Relaxed structures from a DFT study of P on Ge's site in GeSe (Pnma)

They can include metastable forms and reference structures, such as a clean host or a free molecule. Learned potentials proposed many of the starting structures, and made any amorphous part.

A periodic cell (Ge23PSe24, charge +1), relaxed in r2SCAN+rVV10 with forces of up to 0.15 eV/Å left:
48
Lattice="0 -3.7969 -9.0978 0 -11.3908 0 -10.9665 0 -4.5489" pbc="T T T"
Se -9.22 -12.41 -11.53
Se -9.312 -8.496 -11.526
Se -9.2 -4.602 -11.512
Ge -6.698 -12.278 -10.757
Ge -6.86 -8.466 -10.848
Ge -6.677 -4.641 -10.725
Ge -1.358 -12.361 -9.567
Ge -1.382 -8.559 -9.582
Ge -1.365 -4.77 -9.554
Se -7.263 -10.376 -9.179
Se -7.253 -6.581 -9.162
Se -7.173 -2.765 -9.07
Se -3.838 -12.383 -9.013
Se -3.848 -8.599 -9.017
Se -3.847 -4.796 -9.007
Ge -9.74 -10.409 -8.553
Ge -9.761 -6.589 -8.55
Ge -9.685 -2.788 -8.537
Ge -4.13 -10.498 -7.329
Ge -4.15 -6.714 -7.332
Ge -4.136 -2.898 -7.322
Se -9.343 -12.275 -6.852
Se -9.374 -8.508 -6.875
Se -9.347 -4.69 -6.864
Se -1.66 -6.669 -6.751
Se -1.646 -2.874 -6.761
Se -1.647 -10.471 -6.745
Ge -6.875 -8.411 -6.377
Ge -6.846 -12.3 -6.341
Ge -6.837 -4.668 -6.326
Ge -1.322 -12.37 -5.07
Ge -1.306 -8.562 -5.075
Ge -1.33 -4.765 -5.08
Se -7.101 -10.362 -4.608
Se -7.137 -6.583 -4.643
Se -7.13 -2.78 -4.632
Se -3.79 -12.381 -4.478
Se -3.783 -8.596 -4.476
Se -3.792 -4.785 -4.478
Ge -9.611 -6.599 -4.13
Ge -9.609 -2.789 -4.127
P -9.3 -10.403 -3.898
Ge -4.115 -10.499 -2.802
Ge -4.133 -6.702 -2.809
Ge -4.15 -2.898 -2.805
Se -1.677 -6.665 -2.163
Se -1.692 -2.863 -2.155
Se -1.671 -10.471 -2.144

A periodic cell (Ge23PSe24, net moment 1 μB), relaxed in r2SCAN+rVV10:
48
Lattice="0 -3.7969 -9.0978 0 -11.3908 0 -10.9665 0 -4.5489" pbc="T T T"
Ge -9.684 -10.423 -12.995
Se -9.184 -4.666 -11.52
Se -9.285 -8.411 -11.448
Se -9.332 -12.167 -11.241
Ge -6.878 -12.18 -10.796
Ge -6.812 -8.426 -10.826
Ge -6.639 -4.641 -10.761
Ge -1.308 -12.342 -9.569
Ge -1.337 -8.556 -9.593
Ge -1.352 -4.775 -9.598
Se -7.112 -10.28 -9.094
Se -7.16 -6.547 -9.147
Se -7.118 -2.764 -9.126
Se -3.8 -12.38 -9.021
Se -3.811 -8.585 -9.015
Se -3.833 -4.794 -9.007
Ge -9.62 -10.432 -8.715
Ge -9.659 -6.605 -8.56
Ge -9.609 -2.84 -8.649
Ge -4.145 -10.499 -7.343
Ge -4.158 -6.708 -7.33
Ge -4.138 -2.886 -7.34
Se -9.312 -12.316 -7.014
Se -9.379 -8.517 -6.896
Se -9.321 -4.704 -6.902
Se -1.673 -10.443 -6.72
Se -1.675 -6.66 -6.728
Se -1.658 -2.877 -6.737
Ge -6.846 -12.341 -6.423
Ge -6.945 -8.424 -6.298
Ge -6.856 -4.736 -6.289
Ge -1.326 -12.358 -5.062
Ge -1.343 -8.542 -5.038
Ge -1.349 -4.764 -5.05
Se -7.202 -10.449 -4.66
Se -7.135 -2.794 -4.673
Se -7.216 -6.586 -4.563
Se -3.809 -12.374 -4.489
Se -3.823 -8.59 -4.462
Se -3.823 -4.785 -4.477
P -9.39 -10.68 -4.077
Ge -9.594 -2.795 -4.081
Ge -4.115 -10.5 -2.787
Ge -4.164 -6.697 -2.789
Ge -4.163 -2.886 -2.814
Se -1.654 -10.454 -2.159
Se -1.686 -6.66 -2.164
Se -1.684 -2.873 -2.185

A periodic cell (Ge23PSe24, charge -1), relaxed in r2SCAN+rVV10:
48
Lattice="0 -3.7969 -9.0978 0 -11.3908 0 -10.9665 0 -4.5489" pbc="T T T"
Ge -9.679 -6.602 -12.874
Se -9.283 -8.54 -11.367
Se -9.262 -12.328 -11.202
Se -9.288 -4.686 -11.231
Ge -6.857 -8.481 -10.861
Ge -6.775 -12.311 -10.762
Ge -6.802 -4.643 -10.812
Ge -1.481 -12.322 -9.59
Ge -1.271 -8.529 -9.615
Ge -1.301 -4.74 -9.578
Se -7.094 -10.413 -9.126
Se -6.97 -6.556 -9.148
Ge -9.495 -6.498 -9.124
Se -3.905 -12.356 -8.962
Se -3.777 -8.559 -9.016
Se -3.796 -4.747 -9.005
Se -7.054 -2.806 -9.039
Ge -9.58 -2.808 -8.745
Ge -9.581 -10.427 -8.607
Ge -4.179 -6.679 -7.365
Ge -4.176 -10.425 -7.307
Ge -4.185 -2.903 -7.283
Se -9.013 -8.401 -7.2
Se -9.422 -4.753 -7.041
Se -9.387 -12.298 -6.913
Se -1.687 -10.438 -6.714
Se -1.708 -6.638 -6.683
Se -1.697 -2.833 -6.712
Ge -6.549 -8.455 -6.251
Ge -7.031 -4.702 -6.337
Ge -7 -12.274 -6.234
Ge -1.402 -12.333 -5.022
Ge -1.375 -8.548 -5.029
Ge -1.388 -4.716 -5.019
Ge -9.727 -7.432 -4.949
Se -7.291 -6.655 -4.664
Se -7.297 -10.279 -4.563
Se -7.277 -2.794 -4.595
Se -3.885 -12.341 -4.481
Se -3.884 -8.573 -4.469
Se -3.865 -4.763 -4.467
P -9.472 -9.67 -4.081
Ge -4.18 -10.48 -2.755
Ge -4.22 -6.661 -2.788
Ge -4.224 -2.871 -2.787
Se -1.682 -10.429 -2.173
Se -1.739 -6.648 -2.181
Se -1.73 -2.831 -2.166

A periodic cell (Ge23PSe24, charge -1), relaxed in r2SCAN+rVV10 with forces of up to 0.12 eV/Å left:
48
Lattice="0 -3.7969 -9.0978 0 -11.3908 0 -10.9665 0 -4.5489" pbc="T T T"
Ge -9.789 -6.694 -12.897
Se -8.921 -12.395 -11.634
Se -9.193 -8.72 -11.442
Ge -7.342 -4.362 -11.279
Se -9.716 -5.073 -10.997
Ge -6.533 -12.257 -10.658
Ge -6.758 -8.442 -10.69
Ge -1.329 -12.398 -9.56
Ge -1.305 -8.549 -9.582
Ge -1.377 -4.772 -9.512
Se -7.206 -2.825 -9.215
Se -7.145 -6.594 -9.057
Se -7.087 -10.414 -9.021
Se -3.779 -8.613 -8.993
Se -3.853 -4.777 -8.978
Se -3.801 -12.386 -8.95
Ge -9.633 -6.65 -8.698
Ge -9.66 -2.734 -8.577
Ge -9.583 -10.422 -8.514
Ge -4.048 -10.486 -7.275
Ge -4.199 -6.73 -7.339
Ge -4.142 -2.903 -7.251
Se -9.432 -4.696 -6.965
Se -9.323 -12.301 -6.822
Se -9.341 -8.602 -6.79
Ge -6.835 -8.257 -6.794
Se -1.57 -10.474 -6.704
Se -1.74 -6.679 -6.666
Se -1.646 -2.885 -6.711
Ge -6.851 -12.355 -6.365
Ge -6.98 -4.498 -6.341
Ge -1.311 -12.396 -5.018
Se -6.686 -10.233 -4.99
Ge -1.234 -8.564 -5.007
Ge -1.376 -4.746 -5
Se -7.056 -6.54 -4.841
Se -3.788 -12.407 -4.468
Se -3.716 -8.583 -4.45
Se -3.867 -4.773 -4.459
Se -7.313 -2.711 -4.508
Ge -9.449 -6.711 -4.191
P -8.62 -10.498 -3.816
Ge -4.206 -10.496 -2.825
Ge -4.139 -6.705 -2.793
Ge -4.22 -2.897 -2.761
Se -1.723 -10.488 -2.132
Se -1.68 -6.689 -2.123
Se -1.726 -2.853 -2.129

A periodic cell (Ge47PSe48, charge -1), relaxed in r2SCAN+rVV10:
96
Lattice="-10.9665 0 9.0978 10.9665 0 9.0978 0 11.3908 9.0978" pbc="T T T"
Se -1.58 0.944 2.291
Ge -1.338 2.84 4.003
Se 3.929 0.881 4.615
Ge 1.41 0.883 5.078
Ge 1.385 4.743 5.119
Ge -4.104 0.94 6.268
Se 1.624 2.817 6.807
Se 1.623 6.658 6.788
Se -1.603 0.947 6.863
Se -1.607 4.734 6.866
Ge 4.12 2.818 7.333
Ge -1.335 2.841 8.562
Ge -1.33 6.636 8.577
Se 3.894 4.744 9.037
Se 3.882 0.918 9.052
Se -7.19 1.094 9.093
Se -3.847 6.627 9.14
Se -3.846 2.837 9.16
Se 7.104 2.846 9.161
Ge 1.387 0.917 9.631
P -9.397 1.641 9.573
Ge 1.404 4.745 9.601
Ge 1.337 8.628 9.77
Ge -4.127 8.533 10.835
Ge -4.092 0.948 10.882
Ge 6.88 0.926 10.863
Ge -4.112 4.745 10.859
Ge 6.871 4.762 10.862
Se 1.654 2.842 11.305
Se 1.667 6.612 11.321
Se -1.591 0.95 11.431
Se -1.602 4.744 11.422
Se -1.605 8.526 11.397
Se 1.62 10.356 11.532
Se -9.319 2.759 11.605
Ge 4.16 2.844 11.857
Ge -6.925 6.666 11.93
Ge 4.179 6.66 11.884
Ge -6.782 2.817 12.038
Ge 4.064 10.364 11.961
Ge -1.328 2.858 13.129
Ge -1.32 6.65 13.116
Ge -1.279 10.437 13.083
Se 3.924 4.75 13.546
Se 3.917 0.949 13.573
Se -3.836 2.846 13.707
Se 7.123 2.846 13.665
Se -7.079 4.749 13.681
Se -3.831 6.649 13.7
Se 7.159 6.643 13.685
Se 3.94 8.459 13.688
Se -7.055 8.585 13.678
Se -3.81 10.43 13.677
Ge 1.412 0.919 14.091
Ge 1.418 4.804 14.076
Ge 1.417 8.526 14.124
Ge -4.084 0.937 15.416
Ge 6.858 4.744 15.368
Ge -4.109 4.758 15.405
Ge 6.875 8.531 15.406
Ge -4.098 8.55 15.4
Se 1.762 2.889 15.688
Se 1.625 6.593 15.877
Se 1.636 10.372 15.9
Se -1.578 0.952 15.977
Se -1.606 4.75 15.971
Se -1.603 8.547 15.984
Se 9.377 8.537 15.984
Ge 4.286 2.885 16.403
Ge 4.087 6.598 16.498
Ge -6.841 6.682 16.458
Ge 4.116 10.364 16.479
Ge -6.937 10.48 16.486
Ge -1.385 2.861 17.665
Ge -1.301 6.653 17.69
Ge -1.354 10.446 17.68
Ge 9.663 10.434 17.701
Se 3.862 4.646 18.162
Se -3.828 6.649 18.242
Se 3.854 8.484 18.211
Se -7.128 8.581 18.167
Se 7.134 10.434 18.24
Se -3.874 10.463 18.247
Ge 1.367 4.036 18.354
Ge 1.35 8.444 18.872
Ge -4.144 8.547 19.936
Se -1.592 4.742 20.492
Se -1.621 8.554 20.501
Se 1.654 10.455 20.468
Se 1.608 6.646 20.561
Ge 4.164 10.42 21.006
Ge -1.285 6.643 22.182
Ge -1.321 10.43 22.221
Se -3.821 10.436 22.804
Ge 1.394 8.524 23.218
Se 1.593 10.48 24.966

A periodic cell (Ge47PSe48, charge +1), relaxed in r2SCAN+rVV10:
96
Lattice="-10.9665 0 9.0978 10.9665 0 9.0978 0 11.3908 9.0978" pbc="T T T"
Se -1.597 0.956 2.299
Ge -1.35 2.845 4.008
Se 3.892 0.967 4.566
Ge 1.363 0.967 5.139
Ge 1.341 4.736 5.119
Ge -4.093 0.96 6.286
Se 1.652 2.861 6.829
Se 1.648 6.648 6.786
Se -1.594 0.957 6.85
Se -1.605 4.753 6.854
Ge 4.163 2.861 7.398
Ge -1.333 2.855 8.555
Ge -1.339 6.653 8.556
Se -7.064 0.97 9.054
Se 3.876 0.966 9.095
Se -3.834 2.849 9.143
Se 7.126 2.858 9.136
Se 3.875 4.771 9.082
Se -3.833 6.651 9.136
Ge 1.387 8.567 9.538
Ge 1.368 4.777 9.638
Ge 1.37 0.967 9.655
P -9.278 0.969 9.751
Ge 6.868 0.959 10.841
Ge -4.091 4.755 10.838
Ge 6.877 4.753 10.84
Ge -4.097 8.552 10.84
Ge -4.059 0.959 10.857
Se -9.238 2.753 11.238
Se 1.73 10.573 11.237
Se 1.642 2.879 11.347
Se 1.642 6.723 11.306
Se -1.581 0.959 11.419
Se -1.6 4.758 11.411
Se -1.596 8.558 11.408
Ge 4.142 2.874 11.905
Ge -6.825 6.643 11.901
Ge 4.137 6.686 11.896
Ge -6.689 2.84 11.978
Ge 4.28 10.489 11.975
Ge -1.335 2.865 13.118
Ge -1.338 6.659 13.111
Ge -1.353 10.457 13.107
Se 3.87 0.967 13.604
Se -7.12 4.739 13.602
Se 3.859 4.783 13.603
Se -7.105 8.541 13.61
Se 3.844 8.588 13.596
Se -3.84 2.859 13.69
Se 7.126 2.857 13.679
Se 7.128 6.647 13.68
Se -3.839 6.657 13.682
Se -3.842 10.451 13.682
Ge 1.376 0.968 14.163
Ge 1.36 4.783 14.174
Ge 1.341 8.591 14.216
Ge -4.104 0.958 15.399
Ge -4.105 4.761 15.391
Ge 6.866 4.752 15.381
Ge 6.857 8.543 15.384
Ge -4.103 8.551 15.382
Se 1.628 2.871 15.876
Se 1.646 6.679 15.884
Se 1.654 10.464 15.927
Se -1.607 0.957 15.959
Se -1.608 4.754 15.957
Se -1.606 8.555 15.954
Se 9.354 8.552 15.957
Ge 4.115 2.918 16.394
Ge -6.805 6.629 16.444
Ge 4.161 6.7 16.44
Ge -6.852 10.418 16.393
Ge 4.168 10.465 16.494
Ge -1.346 2.856 17.664
Ge -1.34 6.653 17.655
Ge 9.615 10.449 17.666
Ge -1.333 10.451 17.657
Se 3.879 4.779 18.119
Se -7.083 8.554 18.12
Se -3.833 6.656 18.234
Se 3.874 8.555 18.178
Se 7.122 10.449 18.233
Se -3.835 10.46 18.242
Ge 1.382 4.767 18.644
Ge 1.368 8.552 18.737
Ge -4.092 8.551 19.935
Se 1.645 6.608 20.409
Se 1.645 10.446 20.446
Se -1.59 4.748 20.507
Se -1.6 8.551 20.51
Ge 4.145 10.45 21.006
Ge -1.337 6.649 22.208
Ge -1.335 10.443 22.217
Se -3.84 10.45 22.787
Ge 1.362 8.547 23.275
Se 1.628 10.457 24.976

A periodic cell (Ge47PSe48, charge -1), relaxed in r2SCAN+rVV10:
96
Lattice="-10.9665 0 9.0978 10.9665 0 9.0978 0 11.3908 9.0978" pbc="T T T"
Se -1.591 0.944 2.306
Ge -1.336 2.837 4.014
Se 3.921 0.898 4.605
Ge 1.409 0.897 5.09
Ge 1.395 4.748 5.107
Ge -4.099 0.942 6.297
Se 1.623 2.828 6.808
Se 1.621 6.668 6.769
Se -1.607 0.944 6.901
Se -1.609 4.733 6.904
Ge 4.112 2.828 7.346
Ge -1.345 2.835 8.597
Ge -1.342 6.635 8.608
Se 3.876 4.754 9.047
Se 3.886 0.914 9.052
Se -7.208 1.102 9.05
Se -3.85 2.832 9.185
Se 7.101 2.848 9.179
Se -3.852 6.623 9.158
P -9.41 1.675 9.506
Ge 1.398 0.918 9.625
Ge 1.389 4.757 9.635
Ge 1.338 8.632 9.776
Ge -4.134 8.534 10.85
Ge -4.091 0.937 10.901
Ge 6.878 0.929 10.877
Ge -4.121 4.744 10.871
Ge 6.86 4.764 10.875
Se 1.657 2.833 11.314
Se 1.671 6.621 11.346
Se -1.594 0.943 11.447
Se -1.615 4.742 11.439
Se -1.622 8.525 11.426
Se 1.622 10.387 11.503
Se -9.334 2.764 11.553
Ge 4.167 2.827 11.831
Ge -6.93 6.654 11.904
Ge 4.186 6.666 11.871
Ge 4.06 10.391 11.941
Ge -6.796 2.813 12.018
Ge -1.332 2.849 13.141
Ge -1.326 6.643 13.136
Ge -1.288 10.437 13.101
Se 3.924 0.928 13.534
Se 3.949 4.749 13.518
Se -3.831 2.841 13.726
Se 7.137 2.839 13.699
Se -7.079 4.744 13.659
Se -3.825 6.647 13.721
Se 7.172 6.646 13.713
Se 3.948 8.482 13.663
Se -7.042 8.572 13.652
Se -3.8 10.433 13.706
Ge 1.421 0.921 14.049
Ge 1.445 4.794 14.02
Ge 1.426 8.547 14.094
Ge -4.086 0.936 15.43
Ge 6.869 4.745 15.393
Ge -4.106 4.753 15.42
Ge -4.091 8.548 15.416
Ge 6.875 8.533 15.425
Se 1.785 2.876 15.618
Se 1.626 6.594 15.817
Se 1.636 10.379 15.889
Se -1.586 0.952 16.005
Se -1.61 4.742 15.989
Se -1.601 8.541 15.999
Se 9.37 8.537 16.012
Ge 4.297 2.879 16.366
Ge 4.078 6.596 16.445
Ge -6.86 6.678 16.46
Ge 4.114 10.365 16.471
Ge -6.951 10.476 16.46
Ge -1.392 2.855 17.686
Ge -1.305 6.644 17.7
Ge -1.347 10.435 17.7
Ge 9.664 10.43 17.718
Se 3.859 4.649 18.108
Se 3.849 8.464 18.172
Se -7.142 8.59 18.15
Se -3.826 6.647 18.265
Se 7.138 10.434 18.263
Se -3.861 10.454 18.273
Ge 1.368 4.09 18.401
Ge 1.354 8.436 18.837
Ge -4.128 8.542 19.959
Se 1.67 10.436 20.434
Se -1.608 4.74 20.515
Se 1.605 6.635 20.529
Se -1.614 8.546 20.528
Ge 4.176 10.406 20.972
Ge -1.285 6.636 22.206
Ge -1.317 10.427 22.24
Se -3.81 10.433 22.825
Ge 1.417 8.533 23.193
Se 1.587 10.481 24.931

A periodic cell (Ge47PSe48, net moment 1 μB), relaxed in r2SCAN+rVV10:
96
Lattice="-10.9665 0 9.0978 10.9665 0 9.0978 0 11.3908 9.0978" pbc="T T T"
Se -1.601 0.951 2.294
Ge -1.339 2.843 3.999
Se 3.88 0.959 4.532
Ge 1.403 4.723 4.983
Ge 1.374 0.949 5.071
Ge -4.124 0.949 6.274
Se 1.631 2.856 6.744
Se 1.633 6.654 6.766
Se -1.626 0.951 6.858
Se -1.631 4.74 6.863
Ge 4.128 2.851 7.336
Ge -1.371 2.845 8.562
Ge -1.355 6.638 8.556
Se 3.863 0.96 9.05
Se 3.861 4.75 9.031
Se -7.16 0.894 9.063
Se 7.125 2.851 9.134
Se -3.853 6.641 9.133
Se -3.873 2.831 9.155
Ge 1.393 8.523 9.548
P -9.383 0.701 9.584
Ge 1.368 0.963 9.624
Ge 1.366 4.752 9.604
Ge 6.868 0.954 10.841
Ge -4.136 4.746 10.842
Ge 6.843 4.747 10.827
Ge -4.113 8.544 10.832
Ge -4.087 0.946 10.877
Se 1.69 10.488 11.224
Se 1.637 2.867 11.323
Se 1.632 6.664 11.296
Se -1.598 0.949 11.418
Se -1.628 4.745 11.404
Se -1.611 8.545 11.403
Se -9.372 2.946 11.54
Ge -6.897 2.898 11.934
Ge 4.137 2.875 11.894
Ge -6.807 6.66 11.915
Ge 4.123 6.661 11.894
Ge 4.232 10.474 11.948
Ge -1.341 2.857 13.115
Ge -1.338 6.644 13.1
Ge -1.355 10.449 13.101
Se 3.87 0.974 13.592
Se 3.846 4.763 13.607
Se -7.082 8.567 13.596
Se 3.831 8.565 13.589
Se -3.836 2.848 13.692
Se 7.118 2.849 13.676
Se -7.045 4.793 13.659
Se -3.832 6.649 13.689
Se 7.108 6.642 13.693
Se -3.85 10.441 13.674
Ge 1.373 0.95 14.147
Ge 1.346 4.753 14.187
Ge 1.332 8.556 14.213
Ge -4.101 0.955 15.401
Ge -4.103 4.747 15.395
Ge 6.842 4.739 15.387
Ge -4.113 8.546 15.382
Ge 6.846 8.537 15.397
Se 1.599 2.839 15.88
Se 1.619 6.655 15.889
Se 1.631 10.448 15.904
Se -1.602 0.949 15.967
Se -1.604 4.749 15.968
Se 9.344 8.539 15.956
Se -1.614 8.551 15.957
Ge -6.852 6.637 16.41
Ge -6.831 10.395 16.384
Ge 4.066 2.878 16.463
Ge 4.12 6.639 16.478
Ge 4.132 10.439 16.462
Ge -1.331 2.853 17.678
Ge -1.338 6.65 17.663
Ge -1.353 10.448 17.657
Ge 9.629 10.436 17.663
Se -7.077 8.546 18.124
Se 3.817 4.741 18.178
Se -3.843 6.649 18.229
Se 3.864 8.542 18.172
Se 7.124 10.443 18.233
Se -3.853 10.451 18.25
Ge 1.366 8.55 18.744
Ge 1.311 4.712 18.862
Ge -4.111 8.538 19.934
Se 1.637 10.462 20.428
Se -1.625 4.753 20.509
Se 1.65 6.681 20.464
Se -1.617 8.543 20.516
Ge 4.14 10.465 20.987
Ge -1.351 6.644 22.221
Ge -1.346 10.434 22.22
Se -3.849 10.439 22.795
Ge 1.379 8.53 23.248
Se 1.643 10.433 24.93

A periodic cell (Ge47PSe48, charge -1), relaxed in r2SCAN+rVV10:
96
Lattice="-10.9665 0 9.0978 10.9665 0 9.0978 0 11.3908 9.0978" pbc="T T T"
Se -1.626 0.936 2.298
Ge -1.363 2.833 3.993
Se 3.837 0.987 4.473
Ge 1.353 0.995 5.051
Ge 1.355 4.759 5.12
Ge -4.113 0.96 6.29
Se -1.608 0.943 6.843
Se 1.627 2.867 6.811
Se -1.591 4.746 6.842
Se 1.599 6.662 6.817
Ge 4.128 2.866 7.364
Ge -1.296 2.844 8.545
Ge -1.335 6.656 8.548
Se -6.771 1.095 8.763
Se 3.863 0.942 9.027
Se 7.106 2.833 9.139
Se -3.784 2.863 9.121
Se 3.872 4.751 9.087
Se -3.845 6.629 9.105
Ge 1.366 0.924 9.603
Ge 1.369 4.728 9.64
Ge 1.223 8.547 9.859
P -8.729 0.828 9.989
Ge 6.845 0.934 10.847
Ge -4.111 0.951 10.806
Ge -4.098 4.744 10.825
Ge 6.851 4.737 10.848
Ge -4.188 8.521 10.796
Se -9.158 2.756 11.17
Se 1.613 2.811 11.324
Se -1.612 0.947 11.413
Se -1.599 4.749 11.421
Se 1.631 6.565 11.372
Se -1.707 8.517 11.433
Ge 4.105 2.841 11.895
Ge -6.853 6.644 11.865
Se 1.31 10.097 11.876
Ge -6.744 2.937 11.993
Ge 4.151 6.694 12.004
Ge -1.343 2.848 13.113
Ge -1.427 10.44 13.118
Ge -1.354 6.639 13.15
Se 3.861 0.918 13.592
Se 3.821 4.712 13.595
Se -7.131 8.521 13.573
Se -3.853 2.841 13.692
Se 7.111 2.844 13.667
Se -7.105 4.822 13.651
Se -3.869 6.625 13.709
Se 7.141 6.635 13.659
Se 3.927 8.45 13.747
Se -3.939 10.44 13.694
Ge 1.364 0.921 14.149
Ge 1.455 8.497 14.055
Ge 1.31 4.734 14.289
Ge 6.829 8.544 15.349
Ge -4.122 0.924 15.38
Ge -4.134 4.729 15.407
Ge 6.861 4.748 15.372
Ge -4.133 8.53 15.41
Se 1.603 10.444 15.792
Se 1.652 2.774 15.889
Se -1.621 8.528 15.946
Se -1.62 0.937 15.961
Se -1.629 4.729 15.985
Se 9.353 8.55 15.95
Se 1.604 6.516 16.072
Ge 4.175 2.998 16.201
Ge 4.107 6.667 16.323
Ge -6.855 10.375 16.374
Ge 4.095 10.453 16.363
Ge -6.877 6.714 16.545
Ge -1.317 10.423 17.641
Ge -1.352 2.826 17.688
Ge -1.383 6.649 17.675
Ge 9.635 10.432 17.681
Se 3.979 4.712 18.087
Se 3.884 8.559 18.07
Se -3.887 6.645 18.236
Se -7.193 8.639 18.24
Se -3.818 10.435 18.216
Se 7.114 10.432 18.229
Ge 1.48 4.747 18.472
Ge 1.396 8.517 18.648
Ge -4.162 8.555 19.938
Se 1.643 6.579 20.306
Se 1.624 10.406 20.393
Se -1.595 4.731 20.477
Se -1.635 8.543 20.49
Ge -7.299 10.845 20.626
Ge 4.12 10.421 20.973
Ge -1.325 6.642 22.17
Ge -1.371 10.43 22.213
Se -3.872 10.443 22.747
Ge 1.334 8.546 23.286
Se 1.618 10.446 24.978

A periodic cell (Ge23PSe24, charge -1), relaxed in r2SCAN+rVV10 with forces of up to 0.15 eV/Å left:
48
Lattice="0 -3.7969 -9.0978 0 -11.3908 0 -10.9665 0 -4.5489" pbc="T T T"
Ge -9.69 -10.429 -12.906
Se -9.25 -12.301 -11.287
Se -9.327 -8.483 -11.345
Se -9.282 -4.672 -11.289
Ge -6.867 -8.424 -10.909
Ge -6.792 -12.248 -10.848
Ge -6.749 -4.69 -10.798
Ge -1.214 -12.345 -9.595
Ge -1.253 -8.551 -9.594
Ge -1.385 -4.768 -9.592
Se -6.979 -10.303 -9.184
Ge -9.494 -10.446 -9.148
Se -7.105 -6.583 -9.141
Se -7.041 -2.812 -9.127
Se -3.742 -12.376 -9.048
Se -3.75 -8.576 -9.038
Se -3.844 -4.791 -9.022
Ge -9.543 -2.81 -8.684
Ge -9.602 -6.612 -8.592
Ge -4.153 -10.498 -7.387
Ge -4.18 -6.716 -7.351
Ge -4.163 -2.866 -7.365
Se -9.165 -12.217 -7.215
Se -9.408 -8.553 -7.006
Se -9.324 -4.688 -6.909
Se -1.685 -10.45 -6.707
Se -1.708 -6.652 -6.721
Se -1.685 -2.861 -6.73
Ge -6.727 -12.334 -6.47
Ge -7.053 -8.497 -6.279
Ge -6.901 -4.748 -6.271
Ge -1.351 -12.366 -5.043
Ge -1.345 -8.533 -5.041
Ge -1.376 -4.752 -5.044
Se -7.303 -10.563 -4.68
Se -7.138 -2.748 -4.706
Se -7.264 -6.612 -4.557
Se -3.823 -12.372 -4.473
Se -3.845 -4.782 -4.471
Se -3.822 -8.589 -4.449
P -9.473 -11.305 -4.324
Ge -9.586 -2.35 -4.276
Ge -4.09 -10.491 -2.76
Ge -4.15 -6.698 -2.769
Ge -4.147 -2.896 -2.783
Se -1.615 -10.471 -2.175
Se -1.657 -6.655 -2.172
Se -1.645 -2.857 -2.191

A periodic cell (Ge23PSe24, charge -1), relaxed in r2SCAN+rVV10 with forces of up to 0.26 eV/Å left:
48
Lattice="0 -3.7969 -9.0978 0 -11.3908 0 -10.9665 0 -4.5489" pbc="T T T"
Ge -9.701 -10.435 -12.867
Se -9.274 -12.322 -11.274
Se -9.33 -8.497 -11.279
Se -9.338 -4.666 -11.257
Ge -6.859 -8.43 -10.853
Ge -6.828 -12.257 -10.812
Ge -6.819 -4.673 -10.781
Ge -1.286 -8.555 -9.553
Ge -1.392 -4.77 -9.556
Ge -1.247 -12.345 -9.549
Ge -9.509 -10.425 -9.095
Se -6.994 -10.313 -9.139
Se -7.113 -6.568 -9.111
Se -7.076 -2.808 -9.088
Se -3.764 -12.381 -9
Se -3.779 -8.575 -8.995
Se -3.846 -4.789 -8.967
Ge -9.604 -6.607 -8.569
Ge -9.565 -2.809 -8.608
Ge -4.169 -10.499 -7.342
Ge -4.19 -6.713 -7.302
Ge -4.16 -2.869 -7.305
Se -9.164 -12.194 -7.146
Se -9.418 -8.555 -6.979
Se -9.325 -4.694 -6.862
Se -1.699 -10.449 -6.664
Se -1.717 -6.656 -6.676
Se -1.683 -2.859 -6.689
Ge -6.716 -12.332 -6.397
Ge -7.065 -8.513 -6.242
Ge -6.897 -4.75 -6.217
Ge -1.353 -12.365 -5.001
Ge -1.373 -8.536 -4.993
Ge -1.377 -4.754 -5.002
Se -7.338 -10.568 -4.636
Se -7.14 -2.762 -4.64
Se -7.275 -6.624 -4.52
Se -3.835 -12.37 -4.441
P -9.517 -11.39 -4.382
Se -3.849 -8.596 -4.41
Se -3.853 -4.783 -4.441
Ge -9.594 -2.443 -4.18
Ge -4.177 -2.896 -2.758
Ge -4.115 -10.499 -2.719
Ge -4.179 -6.696 -2.737
Se -1.674 -2.862 -2.151
Se -1.639 -10.469 -2.129
Se -1.687 -6.66 -2.131
